Relaxed structures: ZrTiN

In ZrTiN, one N atom in 8 (next to 4 Ti and 2 Zr) was replaced by O or Se. All runs used one cell of 24 atoms, in which the atoms and the lattice relaxed.

O substituting for N (next to 4 Ti and 2 Zr) in ZrTiN (Cmmm), 1 in 8, relaxed in PBE (VASP):
{"group": "Immm", "cell": {"a": 7.033, "b": 7.681, "c": 12.697}, "sites": [["N", "2b", 0, 0.5, 0.5], ["N", "4i", 0, 0, 0.124], ["N", "4i", 0, 0, 0.374], ["N", "4j", 0, 0.5, 0.2503], ["O", "2d", 0, 0.5, 0], ["Ti", "8m", 0.1981, 0.5, 0.3748], ["Ti", "8m", 0.2008, 0.5, 0.1263], ["Zr", "4g", 0, 0.2071, 0], ["Zr", "4h", 0, 0.207, 0.5], ["Zr", "8l", 0, 0.2079, 0.2492]]}

Se substituting for N (next to 4 Ti and 2 Zr) in ZrTiN (Cmmm), 1 in 8, relaxed in PBE (VASP):
{"group": "Immm", "cell": {"a": 7.124, "b": 7.838, "c": 12.987}, "sites": [["N", "2b", 0, 0.5, 0.5], ["N", "4i", 0, 0, 0.1282], ["N", "4i", 0, 0, 0.3754], ["N", "4j", 0, 0.5, 0.2567], ["Se", "2d", 0, 0.5, 0], ["Ti", "8m", 0.1964, 0.5, 0.3777], ["Ti", "8m", 0.2112, 0.5, 0.1465], ["Zr", "4g", 0, 0.1839, 0], ["Zr", "4h", 0, 0.207, 0.5], ["Zr", "8l", 0, 0.2057, 0.2493]]}
